BaCu2SiTe4 (I222)

The starting structure is a calculated one from the Alexandria database (agm002317126).

r2SCAN: meta-GGA DFT (VASP), gave the structure
HSE06: hybrid DFT (VASP), at the r2SCAN geometry
PBEsol: plane-wave DFT (GPAW), relaxed for itself

Computing times, on virtual CPUs of a shared Intel Xeon server
Method | k-points | One run
r2SCAN (VASP) | 5×5×5 | not given
PBEsol (GPAW) | 5×5×5 | 4.3 min on 2 CPUs
SCAN (GPAW) | 5×5×5 | 6.6 min on 6 CPUs
TASK (GPAW) | 5×5×5 | 7 min on 4 CPUs
HSE06 (VASP) | 3×3×3 | not given
One run is the wall time to compute the 8-atom cell from scratch, at fixed geometry with those k-points, plus any analysis of its bands, orbitals and charges, which differs between methods.

A machine-learned potential finds that this structure, once disturbed, distorts and gains at least 22 meV per atom. Spin-orbit coupling is left out of the properties listed below, though the crystal holds Te. Optical values are for the mean permittivity over polarisations, from direct transitions, broadened by 0.1 eV or more, and lack excitons, local fields and phonons. They have a k-mesh of their own (8×8×8), which can leave them a few per cent off. For HSE06 they come from the transitions of r2SCAN, all moved by the difference between the direct gaps, which can jump by a few tenths of an eV where that gap changes its k-point or its bands. The onset of absorption is not the band gap. In tests on known crystals, it was typically 23% too low in PBEsol and 8% too low in r2SCAN, but 9% too high with the hybrid HSE06. In tests on transparent crystals, the index at 589 nm was typically 11% too high in PBEsol and 6% too high in r2SCAN, and 3 or 4% off with the hybrid HSE06.

Property | r2SCAN | HSE06 | PBEsol
Band gap (eV) | 0.21 | 0.76 | 0.00
Formation energy (eV/atom) | −0.566 | n/a | −0.419
Volume per atom (Å³) | 31.64 | n/a | 29.64
Onset of strong absorption (10 per μm), in eV | 2.15 | 2.57 | n/a
Reflectance at 589 nm (%) | 30.2 | 26.9 | 38.6
Refractive index at 589 nm | 3.38 | 3.15 | 3.99

The r2SCAN gap is so narrow that the bands may be crossed or inverted.

At 0 K, the machine-learned potential PET-OMat-S finds it unstable, with imaginary vibration at the zone centre (down to 26i cm⁻¹).

The crystal is orthorhombic (I222). Its primitive cell in extended XYZ format, in Å:
8
Lattice="-3.4983 4.1023 4.4095 3.4983 -4.1023 4.4095 3.4983 4.1023 -4.4095" pbc="T T T"
Si 0 0 4.409
Cu 0 4.102 1.276
Cu 3.498 0 3.134
Te 1.49 1.448 5.86
Te 2.009 2.654 1.451
Te 1.49 -1.448 2.959
Te 2.009 5.55 -1.451
Ba 0 0 0

Ba has 8 Te at 3.62 to 3.63 Å; Si has 4 Te at 2.53 Å.